Relaxed structures: Ru3CuAl6

Films of Ru3CuAl6 with (010) faces were cut to different thicknesses. Each has the bulk's composition, and bare surfaces. Indices refer to the conventional cell of the ordered crystal (Amm2). On the tetragonal axes of the simpler crystal in which Cu and Ru aren't told apart, (010) is of the type {110}. The in-plane lattice was held at the bulk's, and all atoms relaxed.

Ru3CuAl6 (Amm2), relaxed in r2SCAN+D3(BJ)-ATM:
{"group": "Amm2", "cell": {"a": 4.328, "b": 4.33, "c": 14.331}, "sites": [["Al", "2a", 0, 0, 0.1951], ["Al", "2a", 0, 0, 0.8052], ["Al", "2a", 0, 0, 0.9968], ["Al", "2b", 0.5, 0, 0.3102], ["Al", "2b", 0.5, 0, 0.498], ["Al", "2b", 0.5, 0, 0.6947], ["Cu", "2b", 0.5, 0, 0.1014], ["Ru", "2a", 0, 0, 0.3964], ["Ru", "2a", 0, 0, 0.6057], ["Ru", "2b", 0.5, 0, 0.8965]]}

The (010) surface of Ru3CuAl6 (Amm2), 4.3 Å film, relaxed in r2SCAN:
20
Lattice="4.3403 0 0 0 14.3796 0 0 0 15.1706" pbc="T T F"
Al 2.17 11.639 6.334
Al 0 10.088 6.439
Ru 0 12.832 6.447
Al 2.17 2.879 6.452
Al 0 4.364 6.493
Al 2.17 14.365 6.488
Ru 2.17 5.647 6.597
Al 0 7.082 6.612
Cu 2.17 8.632 6.615
Ru 0 1.559 6.662
Ru 0 8.749 8.508
Cu 2.17 1.442 8.555
Ru 2.17 12.837 8.573
Al 0 14.272 8.559
Al 0 2.898 8.732
Ru 0 5.642 8.723
Al 2.17 7.175 8.682
Al 2.17 10.069 8.719
Al 0 11.554 8.678
Al 2.17 4.449 8.837

The (010) surface of Ru3CuAl6 (Amm2), 4.3 Å film, relaxed in PBEsol:
20
Lattice="4.3411 0 0 0 14.3326 0 0 0 15.1706" pbc="T T F"
Al 2.171 11.619 6.3
Al 0 10.075 6.4
Al 2.171 2.869 6.453
Al 0 4.338 6.496
Ru 0 12.801 6.457
Al 2.171 14.33 6.473
Ru 2.171 5.617 6.617
Al 0 7.04 6.574
Cu 2.171 8.595 6.606
Ru 0 1.547 6.718
Ru 0 8.714 8.452
Cu 2.171 1.428 8.565
Ru 2.171 12.783 8.554
Al 0 14.206 8.596
Ru 0 5.635 8.714
Al 2.171 7.163 8.698
Al 2.171 10.035 8.718
Al 0 11.504 8.674
Al 0 2.908 8.77
Al 2.171 4.453 8.871

The (010) surface of Ru3CuAl6 (Amm2), 6.5 Å film, relaxed in r2SCAN:
30
Lattice="4.3403 0 0 0 14.3796 0 0 0 17.3412" pbc="T T F"
Al 2.17 11.661 6.333
Al 2.17 2.806 6.36
Al 0 4.323 6.448
Ru 2.17 5.704 6.534
Al 0 10.082 6.454
Al 2.17 14.377 6.505
Ru 0 1.495 6.637
Al 0 7.146 6.575
Cu 2.17 8.62 6.632
Ru 0 12.889 6.552
Cu 2.17 1.489 8.671
Al 0 2.789 8.671
Al 2.17 4.449 8.671
Ru 0 5.643 8.671
Al 2.17 7.126 8.671
Ru 0 8.748 8.671
Al 2.17 10.056 8.671
Al 0 11.602 8.671
Ru 2.17 12.822 8.671
Al 0 14.331 8.671
Ru 0 1.495 10.704
Cu 2.17 8.62 10.709
Ru 2.17 5.704 10.807
Al 0 7.146 10.767
Ru 0 12.889 10.789
Al 2.17 14.377 10.836
Al 0 4.323 10.893
Al 0 10.082 10.887
Al 2.17 2.806 10.982
Al 2.17 11.661 11.009

The (010) surface of Ru3CuAl6 (Amm2), 6.5 Å film, relaxed in PBEsol:
30
Lattice="4.3411 0 0 0 14.3326 0 0 0 17.3412" pbc="T T F"
Al 2.171 2.797 6.34
Al 2.171 11.633 6.32
Al 0 4.316 6.427
Al 0 10.046 6.447
Al 2.171 0.002 6.501
Ru 2.171 5.685 6.547
Ru 0 1.487 6.645
Al 0 7.113 6.567
Cu 2.171 8.582 6.634
Ru 0 12.853 6.564
Cu 2.171 1.498 8.671
Al 0 2.796 8.671
Al 2.171 4.43 8.671
Ru 0 5.616 8.671
Al 2.171 7.104 8.671
Ru 0 8.716 8.671
Al 2.171 10.022 8.671
Al 0 11.555 8.671
Ru 2.171 12.772 8.671
Al 0 14.286 8.671
Ru 0 1.487 10.696
Cu 2.171 8.582 10.707
Al 2.171 0.002 10.841
Ru 2.171 5.685 10.795
Al 0 7.113 10.774
Ru 0 12.853 10.777
Al 0 4.316 10.914
Al 0 10.046 10.895
Al 2.171 2.797 11.002
Al 2.171 11.633 11.021

The (010) surface of Ru3CuAl6 (Amm2), 8.7 Å film, relaxed in r2SCAN:
40
Lattice="4.3403 0 0 0 14.3796 0 0 0 19.5118" pbc="T T F"
Al 2.17 11.669 6.317
Al 2.17 2.802 6.37
Al 0 10.076 6.439
Al 2.17 0.003 6.47
Al 0 4.328 6.457
Ru 2.17 5.713 6.534
Al 0 7.136 6.533
Cu 2.17 8.612 6.597
Ru 0 12.891 6.552
Ru 0 1.497 6.68
Al 2.17 4.467 8.63
Al 2.17 10.025 8.648
Cu 2.17 1.468 8.707
Al 0 2.794 8.706
Ru 0 5.676 8.691
Al 2.17 7.14 8.664
Ru 0 8.729 8.664
Al 0 11.593 8.654
Ru 2.17 12.847 8.675
Al 0 14.326 8.682
Ru 0 1.539 10.848
Ru 2.17 5.657 10.836
Al 0 7.136 10.829
Cu 2.17 8.658 10.805
Al 0 9.984 10.806
Ru 0 12.866 10.821
Al 2.17 14.33 10.848
Al 2.17 2.836 10.864
Al 0 4.403 10.858
Al 2.17 11.657 10.882
Ru 0 8.686 12.832
Cu 2.17 1.423 12.915
Ru 0 5.701 12.96
Al 2.17 7.193 13.041
Ru 2.17 12.903 12.978
Al 0 14.326 12.979
Al 0 2.887 13.073
Al 2.17 9.992 13.142
Al 0 11.518 13.055
Al 2.17 4.48 13.195

The (010) surface of Ru3CuAl6 (Amm2), 8.7 Å film, relaxed in PBEsol:
40
Lattice="4.3411 0 0 0 14.3326 0 0 0 19.5118" pbc="T T F"
Al 2.171 11.644 6.299
Al 2.171 2.798 6.36
Al 0 4.32 6.445
Al 0 10.039 6.424
Al 2.171 0.011 6.461
Al 0 7.104 6.525
Ru 2.171 5.695 6.554
Cu 2.171 8.563 6.599
Ru 0 12.856 6.557
Ru 0 1.489 6.688
Al 2.171 4.449 8.642
Al 2.171 9.99 8.64
Al 0 11.551 8.647
Cu 2.171 1.472 8.7
Al 0 2.791 8.71
Ru 0 5.655 8.698
Al 2.171 7.117 8.683
Ru 0 8.698 8.658
Ru 2.171 12.802 8.667
Al 0 14.282 8.689
Ru 2.171 5.636 10.845
Al 0 7.116 10.823
Cu 2.171 8.638 10.812
Al 0 9.957 10.802
Ru 0 12.822 10.814
Al 2.171 14.283 10.829
Ru 0 1.531 10.854
Al 2.171 2.824 10.872
Al 0 4.385 10.864
Al 2.171 11.615 10.87
Ru 0 8.655 12.824
Cu 2.171 1.397 12.913
Ru 0 5.69 12.955
Ru 2.171 12.861 12.958
Al 0 14.27 12.987
Al 0 2.872 13.087
Al 2.171 7.177 13.051
Al 0 11.487 13.067
Al 2.171 4.477 13.213
Al 2.171 9.965 13.152

The (010) surface of Ru3CuAl6 (Amm2), 8.7 Å film, relaxed in r2SCAN+D3(BJ)-ATM:
40
Lattice="4.3284 0 0 0 14.3319 0 0 0 19.5118" pbc="T T F"
Al 2.164 11.624 6.324
Al 2.164 2.794 6.373
Al 0 10.04 6.443
Al 2.164 0.002 6.475
Al 0 4.314 6.46
Ru 2.164 5.696 6.537
Al 0 7.116 6.538
Cu 2.164 8.587 6.606
Ru 0 12.846 6.556
Ru 0 1.491 6.684
Al 2.164 4.449 8.631
Cu 2.164 1.465 8.708
Al 0 2.788 8.707
Ru 0 5.657 8.693
Al 2.164 7.118 8.669
Ru 0 8.699 8.668
Al 2.164 9.994 8.656
Al 0 11.552 8.656
Ru 2.164 12.805 8.678
Al 0 14.28 8.686
Ru 0 1.533 10.844
Ru 2.164 5.639 10.834
Al 0 7.114 10.825
Cu 2.164 8.631 10.803
Al 0 9.954 10.805
Ru 0 12.823 10.819
Al 2.164 14.284 10.843
Al 2.164 2.828 10.856
Al 0 4.386 10.856
Al 2.164 11.615 10.881
Ru 0 8.657 12.828
Cu 2.164 1.422 12.906
Ru 0 5.681 12.956
Al 2.164 7.168 13.037
Ru 2.164 12.862 12.974
Al 0 14.282 12.974
Al 0 2.875 13.069
Al 2.164 9.96 13.139
Al 0 11.48 13.052
Al 2.164 4.458 13.188
